Relaxed structures: PbSnSTe

Films of PbSnSTe with (010) faces were cut to different thicknesses. Each has the bulk's composition, and bare surfaces. Indices refer to the conventional cell of the ordered crystal (P21/m). The in-plane lattice was held at the bulk's, and all atoms relaxed.

The (010) surface of PbSnSTe (P21/m), 4.3 Å film, relaxed in HSE06 (VASP):
8
Lattice="7.65 -0.0147 0 -2.5603 7.1136 0 0 0 15.1553" pbc="T T F"
Te 5.772 0.028 6.545
Pb 3.163 1.812 6.569
Sn -1.672 5.151 6.572
S 0.515 3.517 7.047
S 4.574 3.582 8.108
Sn 6.762 1.948 8.583
Pb 1.927 5.287 8.586
Te -0.683 7.071 8.611

The (010) surface of PbSnSTe (P21/m), 4.3 Å film, relaxed in PBEsol (VASP):
8
Lattice="7.4858 0.0001 0 -2.4919 6.998 0 0 0 15.1553" pbc="T T F"
Te 5.668 0.037 6.493
Pb 3.014 1.817 6.59
Sn -1.708 5.122 6.599
S 0.558 3.466 7.008
S 4.436 3.532 8.147
Sn 6.702 1.876 8.556
Pb 1.98 5.181 8.565
Te -0.674 6.961 8.662

The (010) surface of PbSnSTe (P21/m), 4.3 Å film, relaxed in r2SCAN (VASP):
8
Lattice="7.6829 -0.004 0 -2.5614 7.0913 0 0 0 15.1553" pbc="T T F"
Te 5.791 0.023 6.549
Pb 3.176 1.822 6.548
Sn -1.663 5.143 6.558
S 0.519 3.5 7.061
S 4.602 3.587 8.094
Sn 6.785 1.944 8.597
Pb 1.946 5.265 8.607
Te -0.67 7.065 8.606

The (010) surface of PbSnSTe (P21/m), 6.5 Å film, relaxed in HSE06 (VASP):
12
Lattice="7.65 -0.0147 0 -2.5603 7.1136 0 0 0 17.3106" pbc="T T F"
Te 5.58 0.125 6.353
Pb 3.369 1.85 6.578
Sn -1.674 4.942 6.64
S 0.317 3.615 6.802
Te 1.851 0.028 8.655
Sn 6.934 1.869 8.655
S 4.574 3.599 8.655
Pb 1.937 5.333 8.655
S 0.317 3.615 10.509
Pb 3.369 1.85 10.733
Sn -1.674 4.942 10.671
Te 5.58 0.125 10.958

The (010) surface of PbSnSTe (P21/m), 6.5 Å film, relaxed in PBEsol (VASP):
12
Lattice="7.4858 0.0001 0 -2.4919 6.998 0 0 0 17.3106" pbc="T T F"
Te 5.512 0.134 6.388
Pb 3.265 1.867 6.584
Sn -1.667 4.882 6.638
S 0.35 3.545 6.81
Te 1.81 0.024 8.655
Sn 6.786 1.827 8.655
S 4.445 3.537 8.655
Pb 1.925 5.211 8.655
S 0.35 3.545 10.5
Pb 3.265 1.867 10.726
Sn -1.667 4.882 10.673
Te 5.512 0.134 10.922

The (010) surface of PbSnSTe (P21/m), 6.5 Å film, relaxed in r2SCAN (VASP):
12
Lattice="7.6829 -0.004 0 -2.5614 7.0913 0 0 0 17.3106" pbc="T T F"
Te 5.591 0.129 6.346
Pb 3.379 1.876 6.573
Sn -1.666 4.93 6.625
S 0.322 3.584 6.805
Te 1.861 0.035 8.655
Sn 6.969 1.853 8.655
S 4.608 3.616 8.655
Pb 1.966 5.305 8.655
S 0.322 3.584 10.505
Pb 3.379 1.876 10.737
Sn -1.666 4.93 10.685
Te 5.591 0.129 10.965

The (010) surface of PbSnSTe (P21/m), 8.6 Å film, relaxed in HSE06 (VASP):
16
Lattice="7.65 -0.0147 0 -2.5603 7.1136 0 0 0 19.4659" pbc="T T F"
Pb 2.808 2.203 6.329
Te 5.287 0.457 6.543
Sn 5.511 5.335 6.494
S -0.027 3.889 6.965
S 3.938 3.955 8.082
Te 1.364 0.439 8.327
Sn 6.571 2.17 8.591
Pb 1.678 5.515 8.555
Pb 3.412 1.584 10.911
Sn -1.482 4.929 10.875
Te 3.726 6.66 11.139
S 1.151 3.144 11.384
S 5.117 3.21 12.501
Te -0.197 6.642 12.923
Sn -0.422 1.764 12.972
Pb 2.282 4.896 13.137

The (010) surface of PbSnSTe (P21/m), 8.6 Å film, relaxed in PBEsol (VASP) (doubtful: this method may have relaxed the cell to another structure than the given one):
16
Lattice="7.4858 0.0001 0 -2.4919 6.998 0 0 0 19.4659" pbc="T T F"
Te 5.581 0.14 6.421
Pb 3.08 2 6.494
Sn 5.66 5.02 6.59
S 0.405 3.538 6.794
S 4.316 3.599 8.343
Te 1.749 0.1 8.442
Sn 6.722 1.928 8.48
Pb 1.887 5.223 8.461
Pb 3.107 1.775 11.005
Sn -1.728 5.07 10.986
Te 3.245 6.898 11.024
S 0.678 3.4 11.123
S 4.589 3.46 12.672
Sn -0.666 1.979 12.876
Pb 1.914 4.998 12.972
Te -0.587 6.858 13.044

The (010) surface of PbSnSTe (P21/m), 8.6 Å film, relaxed in r2SCAN (VASP):
16
Lattice="7.6829 -0.004 0 -2.5614 7.0913 0 0 0 19.4659" pbc="T T F"
Pb 2.81 2.232 6.308
Te 5.28 0.462 6.542
Sn 5.521 5.33 6.481
S -0.033 3.892 6.973
S 3.945 3.958 8.096
Te 1.356 0.451 8.297
Sn 6.591 2.174 8.591
Pb 1.671 5.501 8.584
Pb 3.451 1.586 10.882
Sn -1.47 4.914 10.875
Te 3.766 6.637 11.169
S 1.177 3.13 11.37
S 5.155 3.195 12.493
Te -0.158 6.625 12.924
Sn -0.4 1.757 12.985
Pb 2.312 4.855 13.158
